Relaxed structures: Ga3AlPAs3

Biaxial strain was applied to Ga3AlPAs3 in the (001) plane. Positive strain is tensile. Indices refer to the conventional cell of the ordered crystal (Pmm2). On the tetragonal axes of the simpler crystal in which P and As aren't told apart, (001) is of the type {001}. The atoms and the rest of the lattice relaxed, so that the only stress is the imposed one.

Ga3AlPAs3 (Pmm2), relaxed in optB86b-vdW (VASP):
{"group": "Pmm2", "cell": {"a": 3.997, "b": 3.999, "c": 11.283}, "sites": [["Al", "1a", 0, 0, 0.9931], ["As", "1b", 0, 0.5, 0.1199], ["As", "1b", 0, 0.5, 0.6295], ["As", "1c", 0.5, 0, 0.375], ["Ga", "1a", 0, 0, 0.5024], ["Ga", "1d", 0.5, 0.5, 0.2476], ["Ga", "1d", 0.5, 0.5, 0.7568], ["P", "1c", 0.5, 0, 0.8757]]}

Ga3AlPAs3 (Pmm2), -3% biaxial strain in the (001) plane, relaxed in r2SCAN (our DFT code):
{"group": "Pmm2", "cell": {"a": 3.855, "b": 3.855, "c": 11.513}, "sites": [["Al", "1a", 0, 0, 0.9939], ["As", "1b", 0, 0.5, 0.1213], ["As", "1b", 0, 0.5, 0.6287], ["As", "1c", 0.5, 0, 0.3752], ["Ga", "1a", 0, 0, 0.502], ["Ga", "1d", 0.5, 0.5, 0.2483], ["Ga", "1d", 0.5, 0.5, 0.7557], ["P", "1c", 0.5, 0, 0.8748]]}

Ga3AlPAs3 (Pmm2), -3% biaxial strain in the (001) plane, relaxed in PBEsol (our DFT code):
{"group": "Pmm2", "cell": {"a": 3.85, "b": 3.85, "c": 11.508}, "sites": [["Al", "1a", 0, 0, 0.0064], ["As", "1b", 0, 0.5, 0.6247], ["As", "1c", 0.5, 0, 0.3711], ["As", "1c", 0.5, 0, 0.8786], ["Ga", "1a", 0, 0, 0.4979], ["Ga", "1d", 0.5, 0.5, 0.2441], ["Ga", "1d", 0.5, 0.5, 0.7516], ["P", "1b", 0, 0.5, 0.1255]]}

Ga3AlPAs3 (Pmm2), -3% biaxial strain in the (001) plane, relaxed in optB86b-vdW (VASP):
{"group": "Pmm2", "cell": {"a": 3.878, "b": 3.879, "c": 11.588}, "sites": [["Al", "1a", 0, 0, 0.9933], ["As", "1b", 0, 0.5, 0.1206], ["As", "1b", 0, 0.5, 0.6292], ["As", "1c", 0.5, 0, 0.3751], ["Ga", "1a", 0, 0, 0.5022], ["Ga", "1d", 0.5, 0.5, 0.2479], ["Ga", "1d", 0.5, 0.5, 0.7565], ["P", "1c", 0.5, 0, 0.8751]]}

Ga3AlPAs3 (Pmm2), -1.5% biaxial strain in the (001) plane, relaxed in r2SCAN (our DFT code):
{"group": "Pmm2", "cell": {"a": 3.914, "b": 3.915, "c": 11.368}, "sites": [["Al", "1a", 0, 0, 0.9938], ["As", "1b", 0, 0.5, 0.121], ["As", "1b", 0, 0.5, 0.6289], ["As", "1c", 0.5, 0, 0.3752], ["Ga", "1a", 0, 0, 0.5021], ["Ga", "1d", 0.5, 0.5, 0.2482], ["Ga", "1d", 0.5, 0.5, 0.7559], ["P", "1c", 0.5, 0, 0.875]]}

Ga3AlPAs3 (Pmm2), -1.5% biaxial strain in the (001) plane, relaxed in PBEsol (our DFT code):
{"group": "Pmm2", "cell": {"a": 3.91, "b": 3.91, "c": 11.356}, "sites": [["Al", "1a", 0, 0, 0.0065], ["As", "1b", 0, 0.5, 0.6248], ["As", "1c", 0.5, 0, 0.371], ["As", "1c", 0.5, 0, 0.8789], ["Ga", "1a", 0, 0, 0.4978], ["Ga", "1d", 0.5, 0.5, 0.244], ["Ga", "1d", 0.5, 0.5, 0.7518], ["P", "1b", 0, 0.5, 0.1253]]}

Ga3AlPAs3 (Pmm2), -1.5% biaxial strain in the (001) plane, relaxed in optB86b-vdW (VASP):
{"group": "Pmm2", "cell": {"a": 3.938, "b": 3.939, "c": 11.437}, "sites": [["Al", "1a", 0, 0, 0.9932], ["As", "1b", 0, 0.5, 0.1203], ["As", "1b", 0, 0.5, 0.6294], ["As", "1c", 0.5, 0, 0.3751], ["Ga", "1a", 0, 0, 0.5023], ["Ga", "1d", 0.5, 0.5, 0.2478], ["Ga", "1d", 0.5, 0.5, 0.7566], ["P", "1c", 0.5, 0, 0.8754]]}

Ga3AlPAs3 (Pmm2), +1.5% biaxial strain in the (001) plane, relaxed in r2SCAN (our DFT code):
{"group": "Pmm2", "cell": {"a": 4.033, "b": 4.034, "c": 11.07}, "sites": [["Al", "1a", 0, 0, 0.9936], ["As", "1b", 0, 0.5, 0.1203], ["As", "1b", 0, 0.5, 0.6291], ["As", "1c", 0.5, 0, 0.3751], ["Ga", "1a", 0, 0, 0.5022], ["Ga", "1d", 0.5, 0.5, 0.2478], ["Ga", "1d", 0.5, 0.5, 0.7563], ["P", "1c", 0.5, 0, 0.8756]]}

Ga3AlPAs3 (Pmm2), +1.5% biaxial strain in the (001) plane, relaxed in PBEsol (our DFT code):
{"group": "Pmm2", "cell": {"a": 4.029, "b": 4.029, "c": 11.041}, "sites": [["Al", "1a", 0, 0, 0.0067], ["As", "1b", 0, 0.5, 0.6249], ["As", "1c", 0.5, 0, 0.3707], ["As", "1c", 0.5, 0, 0.8796], ["Ga", "1a", 0, 0, 0.4977], ["Ga", "1d", 0.5, 0.5, 0.2435], ["Ga", "1d", 0.5, 0.5, 0.7522], ["P", "1b", 0, 0.5, 0.1247]]}

Ga3AlPAs3 (Pmm2), +1.5% biaxial strain in the (001) plane, relaxed in optB86b-vdW (VASP):
{"group": "Pmm2", "cell": {"a": 4.058, "b": 4.059, "c": 11.126}, "sites": [["Al", "1a", 0, 0, 0.993], ["As", "1b", 0, 0.5, 0.1196], ["As", "1b", 0, 0.5, 0.6297], ["As", "1c", 0.5, 0, 0.375], ["Ga", "1a", 0, 0, 0.5024], ["Ga", "1d", 0.5, 0.5, 0.2474], ["Ga", "1d", 0.5, 0.5, 0.757], ["P", "1c", 0.5, 0, 0.876]]}

Ga3AlPAs3 (Pmm2), +3% biaxial strain in the (001) plane, relaxed in r2SCAN (our DFT code):
{"group": "Pmm2", "cell": {"a": 4.093, "b": 4.094, "c": 10.916}, "sites": [["Al", "1a", 0, 0, 0.9935], ["As", "1b", 0, 0.5, 0.1199], ["As", "1b", 0, 0.5, 0.6293], ["As", "1c", 0.5, 0, 0.375], ["Ga", "1a", 0, 0, 0.5022], ["Ga", "1d", 0.5, 0.5, 0.2476], ["Ga", "1d", 0.5, 0.5, 0.7565], ["P", "1c", 0.5, 0, 0.8759]]}

Ga3AlPAs3 (Pmm2), +3% biaxial strain in the (001) plane, relaxed in PBEsol (our DFT code):
{"group": "Pmm2", "cell": {"a": 4.088, "b": 4.088, "c": 10.877}, "sites": [["Al", "1a", 0, 0, 0.0069], ["As", "1b", 0, 0.5, 0.6249], ["As", "1c", 0.5, 0, 0.3705], ["As", "1c", 0.5, 0, 0.88], ["Ga", "1a", 0, 0, 0.4976], ["Ga", "1d", 0.5, 0.5, 0.2432], ["Ga", "1d", 0.5, 0.5, 0.7524], ["P", "1b", 0, 0.5, 0.1243]]}

Ga3AlPAs3 (Pmm2), +3% biaxial strain in the (001) plane, relaxed in optB86b-vdW (VASP):
{"group": "Pmm2", "cell": {"a": 4.117, "b": 4.119, "c": 10.964}, "sites": [["Al", "1a", 0, 0, 0.9928], ["As", "1b", 0, 0.5, 0.1191], ["As", "1b", 0, 0.5, 0.6298], ["As", "1c", 0.5, 0, 0.3749], ["Ga", "1a", 0, 0, 0.5025], ["Ga", "1d", 0.5, 0.5, 0.2471], ["Ga", "1d", 0.5, 0.5, 0.7573], ["P", "1c", 0.5, 0, 0.8764]]}

Ga3AlPAs3 (Pmm2), +3% biaxial strain in the (001) plane, other dimensions held, relaxed in r2SCAN (our DFT code):
{"group": "Pmm2", "cell": {"a": 4.093, "b": 4.094, "c": 11.221}, "sites": [["Al", "1a", 0, 0, 0.9937], ["As", "1b", 0, 0.5, 0.1202], ["As", "1b", 0, 0.5, 0.6292], ["As", "1c", 0.5, 0, 0.375], ["Ga", "1a", 0, 0, 0.5022], ["Ga", "1d", 0.5, 0.5, 0.2477], ["Ga", "1d", 0.5, 0.5, 0.7563], ["P", "1c", 0.5, 0, 0.8758]]}

Ga3AlPAs3 (Pmm2), +3% biaxial strain in the (001) plane, other dimensions held, relaxed in PBEsol (our DFT code):
{"group": "Pmm2", "cell": {"a": 4.088, "b": 4.088, "c": 11.2}, "sites": [["Al", "1a", 0, 0, 0.0067], ["As", "1b", 0, 0.5, 0.6249], ["As", "1c", 0.5, 0, 0.3707], ["As", "1c", 0.5, 0, 0.8797], ["Ga", "1a", 0, 0, 0.4977], ["Ga", "1d", 0.5, 0.5, 0.2435], ["Ga", "1d", 0.5, 0.5, 0.7523], ["P", "1b", 0, 0.5, 0.1245]]}

Ga3AlPAs3 (Pmm2), +3% biaxial strain in the (001) plane, other dimensions held, relaxed in optB86b-vdW (VASP):
{"group": "Pmm2", "cell": {"a": 4.117, "b": 4.119, "c": 11.283}, "sites": [["Al", "1a", 0, 0, 0.993], ["As", "1b", 0, 0.5, 0.1194], ["As", "1b", 0, 0.5, 0.6297], ["As", "1c", 0.5, 0, 0.3749], ["Ga", "1a", 0, 0, 0.5024], ["Ga", "1d", 0.5, 0.5, 0.2472], ["Ga", "1d", 0.5, 0.5, 0.757], ["P", "1c", 0.5, 0, 0.8762]]}
